Relaxed structures: ZrCrSb

In ZrCrSb, every Zr atom was replaced by Ti, Co or Ta. Each began in the structure of ZrCrSb, and the atoms and the lattice relaxed within its symmetry.

ZrCrSb (Pnma), spin-polarized, relaxed in PBEsol (VASP):
{"group": "Pnma", "cell": {"a": 6.843, "b": 4.094, "c": 8.033}, "sites": [["Cr", "4c", 0.1341, 0.25, 0.4449], ["Sb", "4c", 0.2407, 0.75, 0.6303], ["Zr", "4c", 0.031, 0.25, 0.8194]]}

TiCrSb (Pnma), spin-polarized, unstable to distortion according to a learned potential, relaxed in r2SCAN (our DFT code) (doubtful):
{"group": "Pnma", "cell": {"a": 6.693, "b": 4.007, "c": 8.18}, "sites": [["Cr", "4c", 0.133, 0.25, 0.0592], ["Sb", "4c", 0.2403, 0.25, 0.3718], ["Ti", "4c", 0.0457, 0.25, 0.6861]]}

CoCrSb (Pnma), spin-polarized, relaxed in PBEsol (VASP):
{"group": "Pnma", "cell": {"a": 5.342, "b": 3.599, "c": 9.134}, "sites": [["Co", "4c", 0.1021, 0.25, 0.7725], ["Cr", "4c", 0.1227, 0.25, 0.0628], ["Sb", "4c", 0.124, 0.25, 0.374]]}

TiCrSb (Pnma), held on the lattice of ZrCrSb, spin-polarized, relaxed in PBEsol (VASP):
{"group": "Pnma", "cell": {"a": 6.847, "b": 4.091, "c": 8.035}, "sites": [["Cr", "4c", 0.1186, 0.25, 0.4508], ["Sb", "4c", 0.2388, 0.25, 0.1327], ["Ti", "4c", 0.0421, 0.25, 0.8123]]}

TiCrSb (Pnma), held on the lattice of ZrCrSb, spin-polarized, relaxed in r2SCAN (our DFT code) (doubtful):
{"group": "Pnma", "cell": {"a": 6.961, "b": 4.144, "c": 8.299}, "sites": [["Cr", "4c", 0.1283, 0.25, 0.0599], ["Sb", "4c", 0.2408, 0.25, 0.3736], ["Ti", "4c", 0.0422, 0.25, 0.6883]]}
